Relaxed structures: Nb3In

In Nb3In, one Nb atom in 24 was replaced by Fe, Cu or Au. All runs used one cell of 32 atoms, in which the atoms and the lattice relaxed.

Fe substituting for Nb in Nb3In (Pm-3n), 1 in 24, spin-polarized, relaxed in r2SCAN:
{"group": "I-4m2", "cell": {"a": 10.576, "c": 10.605}, "sites": [["Fe", "2d", 0, 0.5, 0.75], ["In", "8i", 0, 0.248, 0.3718], ["In", "8i", 0, 0.2558, 0.8751], ["Nb", "2a", 0, 0, 0], ["Nb", "2b", 0, 0, 0.5], ["Nb", "2c", 0, 0.5, 0.25], ["Nb", "4e", 0, 0, 0.2399], ["Nb", "4f", 0, 0.5, 0.0063], ["Nb", "16j", 0.1211, 0.2493, 0.6232], ["Nb", "16j", 0.1291, 0.2499, 0.1234]]}

Fe substituting for Nb in Nb3In (Pm-3n), 1 in 24, spin-polarized, relaxed in PBEsol:
{"group": "I-4m2", "cell": {"a": 10.474, "c": 10.497}, "sites": [["Fe", "2d", 0, 0.5, 0.75], ["In", "8i", 0, 0.2495, 0.3732], ["In", "8i", 0, 0.2552, 0.873], ["Nb", "2a", 0, 0, 0], ["Nb", "2b", 0, 0, 0.5], ["Nb", "2c", 0, 0.5, 0.25], ["Nb", "4e", 0, 0, 0.2437], ["Nb", "4f", 0, 0.5, 0.501], ["Nb", "16j", 0.1228, 0.2498, 0.6241], ["Nb", "16j", 0.1266, 0.2504, 0.123]]}

Fe substituting for Nb in Nb3In (Pm-3n), 1 in 24, spin-polarized, relaxed in r2SCAN+rVV10:
{"group": "I-4m2", "cell": {"a": 10.544, "c": 10.573}, "sites": [["Fe", "2d", 0, 0.5, 0.75], ["In", "8i", 0, 0.2482, 0.372], ["In", "8i", 0, 0.2555, 0.8747], ["Nb", "2a", 0, 0, 0], ["Nb", "2b", 0, 0, 0.5], ["Nb", "2c", 0, 0.5, 0.25], ["Nb", "4e", 0, 0, 0.2407], ["Nb", "4f", 0, 0.5, 0.0053], ["Nb", "16j", 0.1215, 0.2495, 0.6234], ["Nb", "16j", 0.1287, 0.2499, 0.1233]]}

Fe substituting for Nb in Nb3In (Pm-3n), 1 in 24, spin-polarized, relaxed in HSE06:
{"group": "I-4m2", "cell": {"a": 10.546, "c": 10.585}, "sites": [["Fe", "2d", 0, 0.5, 0.75], ["In", "8i", 0, 0.2466, 0.3698], ["In", "8i", 0, 0.2563, 0.8765], ["Nb", "2a", 0, 0, 0], ["Nb", "2b", 0, 0, 0.5], ["Nb", "2c", 0, 0.5, 0.25], ["Nb", "4e", 0, 0, 0.2361], ["Nb", "4f", 0, 0.5, 0.0122], ["Nb", "16j", 0.1188, 0.2484, 0.6216], ["Nb", "16j", 0.1317, 0.2494, 0.1234]]}

Fe substituting for Nb in Nb3In (Pm-3n), 1 in 24, spin-polarized, relaxed in HISS:
{"group": "I-4m2", "cell": {"a": 10.538, "c": 10.578}, "sites": [["Fe", "2d", 0, 0.5, 0.75], ["In", "8i", 0, 0.2461, 0.3694], ["In", "8i", 0, 0.2563, 0.8772], ["Nb", "2a", 0, 0, 0], ["Nb", "2b", 0, 0, 0.5], ["Nb", "2c", 0, 0.5, 0.25], ["Nb", "4e", 0, 0, 0.2349], ["Nb", "4f", 0, 0.5, 0.0145], ["Nb", "16j", 0.1183, 0.2479, 0.6209], ["Nb", "16j", 0.1322, 0.2491, 0.1238]]}

Cu substituting for Nb in Nb3In (Pm-3n), 1 in 24, relaxed in r2SCAN:
{"group": "I-4m2", "cell": {"a": 10.566, "c": 10.625}, "sites": [["Cu", "2d", 0, 0.5, 0.75], ["In", "8i", 0, 0.2478, 0.37], ["In", "8i", 0, 0.2574, 0.8736], ["Nb", "2a", 0, 0, 0], ["Nb", "2b", 0, 0, 0.5], ["Nb", "2c", 0, 0.5, 0.25], ["Nb", "4e", 0, 0, 0.2384], ["Nb", "4f", 0, 0.5, 0.0098], ["Nb", "16j", 0.1207, 0.2475, 0.6203], ["Nb", "16j", 0.1294, 0.2496, 0.1222]]}

Cu substituting for Nb in Nb3In (Pm-3n), 1 in 24, relaxed in PBEsol:
{"group": "I-4m2", "cell": {"a": 10.478, "c": 10.534}, "sites": [["Cu", "2d", 0, 0.5, 0.75], ["In", "8i", 0, 0.2482, 0.371], ["In", "8i", 0, 0.2565, 0.8735], ["Nb", "2a", 0, 0, 0], ["Nb", "2b", 0, 0, 0.5], ["Nb", "2c", 0, 0.5, 0.25], ["Nb", "4e", 0, 0, 0.2405], ["Nb", "4f", 0, 0.5, 0.0085], ["Nb", "16j", 0.1216, 0.2479, 0.621], ["Nb", "16j", 0.1282, 0.2498, 0.1228]]}

Cu substituting for Nb in Nb3In (Pm-3n), 1 in 24, relaxed in r2SCAN+rVV10:
{"group": "I-4m2", "cell": {"a": 10.537, "c": 10.591}, "sites": [["Cu", "2d", 0, 0.5, 0.75], ["In", "8i", 0, 0.2479, 0.3706], ["In", "8i", 0, 0.257, 0.8738], ["Nb", "2a", 0, 0, 0], ["Nb", "2b", 0, 0, 0.5], ["Nb", "2c", 0, 0.5, 0.25], ["Nb", "4e", 0, 0, 0.2393], ["Nb", "4f", 0, 0.5, 0.0091], ["Nb", "16j", 0.121, 0.2478, 0.6209], ["Nb", "16j", 0.1291, 0.2497, 0.1226]]}

Cu substituting for Nb in Nb3In (Pm-3n), 1 in 24, relaxed in HSE06:
{"group": "I-4m2", "cell": {"a": 10.548, "c": 10.577}, "sites": [["Cu", "2d", 0, 0.5, 0.75], ["In", "8i", 0, 0.247, 0.3689], ["In", "8i", 0, 0.2581, 0.8744], ["Nb", "2a", 0, 0, 0], ["Nb", "2b", 0, 0, 0.5], ["Nb", "2c", 0, 0.5, 0.25], ["Nb", "4e", 0, 0, 0.2354], ["Nb", "4f", 0, 0.5, 0.0131], ["Nb", "16j", 0.1193, 0.2469, 0.6194], ["Nb", "16j", 0.1313, 0.2495, 0.1223]]}

Cu substituting for Nb in Nb3In (Pm-3n), 1 in 24, relaxed in HISS:
{"group": "I-4m2", "cell": {"a": 10.526, "c": 10.569}, "sites": [["Cu", "2d", 0, 0.5, 0.75], ["In", "8i", 0, 0.2466, 0.3683], ["In", "8i", 0, 0.2586, 0.8746], ["Nb", "2a", 0, 0, 0], ["Nb", "2b", 0, 0, 0.5], ["Nb", "2c", 0, 0.5, 0.25], ["Nb", "4e", 0, 0, 0.2342], ["Nb", "4f", 0, 0.5, 0.0141], ["Nb", "16j", 0.1185, 0.2467, 0.6191], ["Nb", "16j", 0.132, 0.2491, 0.1218]]}

Au substituting for Nb in Nb3In (Pm-3n), 1 in 24, relaxed in r2SCAN:
{"group": "I-4m2", "cell": {"a": 10.589, "c": 10.646}, "sites": [["Au", "2d", 0, 0.5, 0.75], ["In", "8i", 0, 0.2472, 0.3708], ["In", "8i", 0, 0.2536, 0.8766], ["Nb", "2a", 0, 0, 0], ["Nb", "2b", 0, 0, 0.5], ["Nb", "2c", 0, 0.5, 0.25], ["Nb", "4e", 0, 0, 0.2394], ["Nb", "4f", 0, 0.5, 0.0135], ["Nb", "16j", 0.1212, 0.2476, 0.621], ["Nb", "16j", 0.1299, 0.2505, 0.1235]]}

Au substituting for Nb in Nb3In (Pm-3n), 1 in 24, relaxed in PBEsol:
{"group": "I-4m2", "cell": {"a": 10.491, "c": 10.565}, "sites": [["Au", "2d", 0, 0.5, 0.75], ["In", "8i", 0, 0.2476, 0.3716], ["In", "8i", 0, 0.2528, 0.8761], ["Nb", "2a", 0, 0, 0], ["Nb", "2b", 0, 0, 0.5], ["Nb", "2c", 0, 0.5, 0.25], ["Nb", "4e", 0, 0, 0.2415], ["Nb", "4f", 0, 0.5, 0.0122], ["Nb", "16j", 0.1219, 0.2479, 0.6214], ["Nb", "16j", 0.1285, 0.2506, 0.1236]]}

Au substituting for Nb in Nb3In (Pm-3n), 1 in 24, relaxed in r2SCAN+rVV10:
{"group": "I-4m2", "cell": {"a": 10.556, "c": 10.615}, "sites": [["Au", "2d", 0, 0.5, 0.75], ["In", "8i", 0, 0.2474, 0.3712], ["In", "8i", 0, 0.2534, 0.8764], ["Nb", "2a", 0, 0, 0], ["Nb", "2b", 0, 0, 0.5], ["Nb", "2c", 0, 0.5, 0.25], ["Nb", "4e", 0, 0, 0.2402], ["Nb", "4f", 0, 0.5, 0.0129], ["Nb", "16j", 0.1214, 0.2479, 0.6213], ["Nb", "16j", 0.1295, 0.2505, 0.1235]]}

Au substituting for Nb in Nb3In (Pm-3n), 1 in 24, relaxed in HSE06:
{"group": "I-4m2", "cell": {"a": 10.558, "c": 10.606}, "sites": [["Au", "2d", 0, 0.5, 0.75], ["In", "8i", 0, 0.2465, 0.3698], ["In", "8i", 0, 0.2546, 0.8771], ["Nb", "2a", 0, 0, 0], ["Nb", "2b", 0, 0, 0.5], ["Nb", "2c", 0, 0.5, 0.25], ["Nb", "4e", 0, 0, 0.2359], ["Nb", "4f", 0, 0.5, 0.0157], ["Nb", "16j", 0.1197, 0.247, 0.6203], ["Nb", "16j", 0.1318, 0.2503, 0.1233]]}

Au substituting for Nb in Nb3In (Pm-3n), 1 in 24, relaxed in HISS:
{"group": "I-4m2", "cell": {"a": 10.547, "c": 10.578}, "sites": [["Au", "2d", 0, 0.5, 0.75], ["In", "8i", 0, 0.2463, 0.3697], ["In", "8i", 0, 0.255, 0.8775], ["Nb", "2a", 0, 0, 0], ["Nb", "2b", 0, 0, 0.5], ["Nb", "2c", 0, 0.5, 0.25], ["Nb", "4e", 0, 0, 0.2353], ["Nb", "4f", 0, 0.5, 0.0164], ["Nb", "16j", 0.1194, 0.2471, 0.6203], ["Nb", "16j", 0.1325, 0.2499, 0.1231]]}
